Relaxed structures: SnGe

A uniaxial stress strained SnGe along [100]. Positive strain is tensile. Indices refer to the conventional cell of the ordered crystal (Amm2). The atoms and the rest of the lattice relaxed, so that the only stress is the imposed one.

SnGe (Amm2), unstable to distortion according to a learned potential, relaxed in r2SCAN (VASP):
{"group": "Amm2", "cell": {"a": 5.544, "b": 10.661, "c": 6.278}, "sites": [["Ge", "2a", 0, 0, 0.4278], ["Ge", "2b", 0.5, 0, 0.4677], ["Ge", "4e", 0.5, 0.2256, 0.6445], ["Sn", "2a", 0, 0, 0.8691], ["Sn", "2b", 0.5, 0, 0.015], ["Sn", "4d", 0, 0.2268, 0.2157]]}

SnGe (Amm2), unstable to distortion according to a learned potential, relaxed in PBEsol (GPAW):
{"group": "Amm2", "cell": {"a": 5.519, "b": 10.62, "c": 6.17}, "sites": [["Ge", "2a", 0, 0, 0.424], ["Ge", "2b", 0.5, 0, 0.4706], ["Ge", "4e", 0.5, 0.2262, 0.6506], ["Sn", "2a", 0, 0, 0.8706], ["Sn", "2b", 0.5, 0, 0.0115], ["Sn", "4d", 0, 0.2273, 0.211]]}

SnGe (Amm2), unstable to distortion according to a learned potential, relaxed in LDA (CP2K):
{"group": "Amm2", "cell": {"a": 5.459, "b": 10.541, "c": 6.149}, "sites": [["Ge", "2a", 0, 0, 0.4259], ["Ge", "2b", 0.5, 0, 0.4673], ["Ge", "4e", 0.5, 0.226, 0.6465], ["Sn", "2a", 0, 0, 0.8705], ["Sn", "2b", 0.5, 0, 0.0106], ["Sn", "4d", 0, 0.2273, 0.2164]]}

SnGe (Amm2), -0.5% uniaxial strain along [100], relaxed in r2SCAN (VASP):
{"group": "Amm2", "cell": {"a": 5.517, "b": 10.683, "c": 6.287}, "sites": [["Ge", "2a", 0, 0, 0.4256], ["Ge", "2b", 0.5, 0, 0.4709], ["Ge", "4e", 0.5, 0.2272, 0.6411], ["Sn", "2a", 0, 0, 0.8669], ["Sn", "2b", 0.5, 0, 0.0187], ["Sn", "4d", 0, 0.2273, 0.2179]]}

SnGe (Amm2), -0.5% uniaxial strain along [100], relaxed in PBEsol (GPAW):
{"group": "Amm2", "cell": {"a": 5.492, "b": 10.629, "c": 6.179}, "sites": [["Ge", "2a", 0, 0, 0.423], ["Ge", "2b", 0.5, 0, 0.4721], ["Ge", "4e", 0.5, 0.2265, 0.649], ["Sn", "2a", 0, 0, 0.8692], ["Sn", "2b", 0.5, 0, 0.0136], ["Sn", "4d", 0, 0.2273, 0.2121]]}

SnGe (Amm2), -0.5% uniaxial strain along [100], relaxed in LDA (CP2K):
{"group": "Amm2", "cell": {"a": 5.432, "b": 10.554, "c": 6.157}, "sites": [["Ge", "2a", 0, 0, 0.4243], ["Ge", "2b", 0.5, 0, 0.4693], ["Ge", "4e", 0.5, 0.2267, 0.6442], ["Sn", "2a", 0, 0, 0.8688], ["Sn", "2b", 0.5, 0, 0.0129], ["Sn", "4d", 0, 0.2276, 0.2181]]}

SnGe (Amm2), -1% uniaxial strain along [100], relaxed in r2SCAN (VASP):
{"group": "Amm2", "cell": {"a": 5.49, "b": 10.701, "c": 6.301}, "sites": [["Ge", "2a", 0, 0, 0.424], ["Ge", "2b", 0.5, 0, 0.4729], ["Ge", "4e", 0.5, 0.2282, 0.6379], ["Sn", "2a", 0, 0, 0.865], ["Sn", "2b", 0.5, 0, 0.0218], ["Sn", "4d", 0, 0.2278, 0.2202]]}

SnGe (Amm2), -1% uniaxial strain along [100], relaxed in PBEsol (GPAW):
{"group": "Amm2", "cell": {"a": 5.464, "b": 10.648, "c": 6.186}, "sites": [["Ge", "2a", 0, 0, 0.4212], ["Ge", "2b", 0.5, 0, 0.4748], ["Ge", "4e", 0.5, 0.2274, 0.6462], ["Sn", "2a", 0, 0, 0.8675], ["Sn", "2b", 0.5, 0, 0.0161], ["Sn", "4d", 0, 0.2276, 0.2141]]}

SnGe (Amm2), -1% uniaxial strain along [100], relaxed in LDA (CP2K):
{"group": "Amm2", "cell": {"a": 5.404, "b": 10.567, "c": 6.169}, "sites": [["Ge", "2a", 0, 0, 0.4227], ["Ge", "2b", 0.5, 0, 0.4715], ["Ge", "4e", 0.5, 0.2276, 0.6413], ["Sn", "2a", 0, 0, 0.8671], ["Sn", "2b", 0.5, 0, 0.0154], ["Sn", "4d", 0, 0.228, 0.2204]]}

SnGe (Amm2), -1.5% uniaxial strain along [100], relaxed in r2SCAN (VASP):
{"group": "Amm2", "cell": {"a": 5.462, "b": 10.718, "c": 6.315}, "sites": [["Ge", "2a", 0, 0, 0.423], ["Ge", "2b", 0.5, 0, 0.4742], ["Ge", "4e", 0.5, 0.2292, 0.6342], ["Sn", "2a", 0, 0, 0.8638], ["Sn", "2b", 0.5, 0, 0.0246], ["Sn", "4d", 0, 0.2283, 0.2231]]}

SnGe (Amm2), -1.5% uniaxial strain along [100], relaxed in PBEsol (GPAW):
{"group": "Amm2", "cell": {"a": 5.436, "b": 10.67, "c": 6.195}, "sites": [["Ge", "2a", 0, 0, 0.4192], ["Ge", "2b", 0.5, 0, 0.4778], ["Ge", "4e", 0.5, 0.2285, 0.642], ["Sn", "2a", 0, 0, 0.8656], ["Sn", "2b", 0.5, 0, 0.0193], ["Sn", "4d", 0, 0.2281, 0.2171]]}

SnGe (Amm2), -1.5% uniaxial strain along [100], relaxed in LDA (CP2K):
{"group": "Amm2", "cell": {"a": 5.377, "b": 10.586, "c": 6.179}, "sites": [["Ge", "2a", 0, 0, 0.4206], ["Ge", "2b", 0.5, 0, 0.4742], ["Ge", "4e", 0.5, 0.2288, 0.6376], ["Sn", "2a", 0, 0, 0.8651], ["Sn", "2b", 0.5, 0, 0.0184], ["Sn", "4d", 0, 0.2287, 0.2233]]}

SnGe (Amm2), -1.5% uniaxial strain along [100], other dimensions held, relaxed in r2SCAN (VASP):
{"group": "Amm2", "cell": {"a": 5.462, "b": 10.658, "c": 6.277}, "sites": [["Ge", "2a", 0, 0, 0.424], ["Ge", "2b", 0.5, 0, 0.4732], ["Ge", "4e", 0.5, 0.2283, 0.6377], ["Sn", "2a", 0, 0, 0.865], ["Sn", "2b", 0.5, 0, 0.0221], ["Sn", "4d", 0, 0.2278, 0.2202]]}

SnGe (Amm2), -1.5% uniaxial strain along [100], other dimensions held, relaxed in PBEsol (GPAW):
{"group": "Amm2", "cell": {"a": 5.436, "b": 10.62, "c": 6.17}, "sites": [["Ge", "2a", 0, 0, 0.4204], ["Ge", "2b", 0.5, 0, 0.4757], ["Ge", "4e", 0.5, 0.2277, 0.6452], ["Sn", "2a", 0, 0, 0.8667], ["Sn", "2b", 0.5, 0, 0.0172], ["Sn", "4d", 0, 0.2278, 0.2147]]}

SnGe (Amm2), -1.5% uniaxial strain along [100], other dimensions held, relaxed in LDA (CP2K):
{"group": "Amm2", "cell": {"a": 5.377, "b": 10.541, "c": 6.149}, "sites": [["Ge", "2a", 0, 0, 0.4218], ["Ge", "2b", 0.5, 0, 0.4725], ["Ge", "4e", 0.5, 0.2281, 0.6403], ["Sn", "2a", 0, 0, 0.8664], ["Sn", "2b", 0.5, 0, 0.0164], ["Sn", "4d", 0, 0.2283, 0.2211]]}
